Relaxed structures: U3O8

Shear strain was applied to U3O8 between [1-100] and [11-20]. The strain is the decrease of the right angle between them, in hundredths of a radian. Only the atoms relaxed in the strained cells.

U3O8 (P-31m), +1.8% shear strain between [1-100] and [11-20], spin-polarized, relaxed in PBEsol:
{"group": "P-1", "cell": {"a": 4.131, "b": 6.351, "c": 6.401, "alpha": 119.22, "beta": 90.0, "gamma": 90.0}, "sites": [["O", "2i", 0.1565, 0.3208, 0.3202], ["O", "2i", 0.1592, 0.0012, 0.6811], ["O", "2i", 0.1617, 0.6818, 0.0006], ["O", "2i", 0.5, 0.3334, 0.6654], ["U", "1a", 0, 0, 0], ["U", "2i", 0, 0.3333, 0.6663]]}

U3O8 (P-31m), +3.6% shear strain between [1-100] and [11-20], spin-polarized, relaxed in PBEsol:
{"group": "P-1", "cell": {"a": 4.131, "b": 6.301, "c": 6.402, "alpha": 118.44, "beta": 90.0, "gamma": 90.0}, "sites": [["O", "2i", 0.154, 0.3221, 0.3209], ["O", "2i", 0.1593, 0.0025, 0.6819], ["O", "2i", 0.1644, 0.6832, 0.0013], ["O", "2i", 0.5, 0.3334, 0.664], ["U", "1a", 0, 0, 0], ["U", "2i", 0, 0.3334, 0.6659]]}

U3O8 (P-31m), +5.4% shear strain between [1-100] and [11-20], spin-polarized, relaxed in PBEsol:
{"group": "P-1", "cell": {"a": 4.131, "b": 6.252, "c": 6.403, "alpha": 117.66, "beta": 90.0, "gamma": 90.0}, "sites": [["O", "2i", 0.1514, 0.3231, 0.3215], ["O", "2i", 0.1598, 0.0037, 0.6827], ["O", "2i", 0.1668, 0.6845, 0.0021], ["O", "2i", 0.4999, 0.3337, 0.6628], ["U", "1a", 0, 0, 0], ["U", "2i", 0.0001, 0.3334, 0.6656]]}

U3O8 (P-31m), +5.4% shear strain between [1-100] and [11-20], spin-polarized, relaxed in r2SCAN:
{"group": "P-1", "cell": {"a": 4.14, "b": 6.301, "c": 6.454, "alpha": 117.66, "beta": 90.0, "gamma": 90.0}, "sites": [["O", "2i", 0.1477, 0.3261, 0.3204], ["O", "2i", 0.1557, 0.0083, 0.6857], ["O", "2i", 0.1734, 0.6806, 0.0016], ["O", "2i", 0.4997, 0.6691, 0.3421], ["U", "1a", 0, 0, 0], ["U", "2i", 0.0005, 0.3363, 0.6701]]}
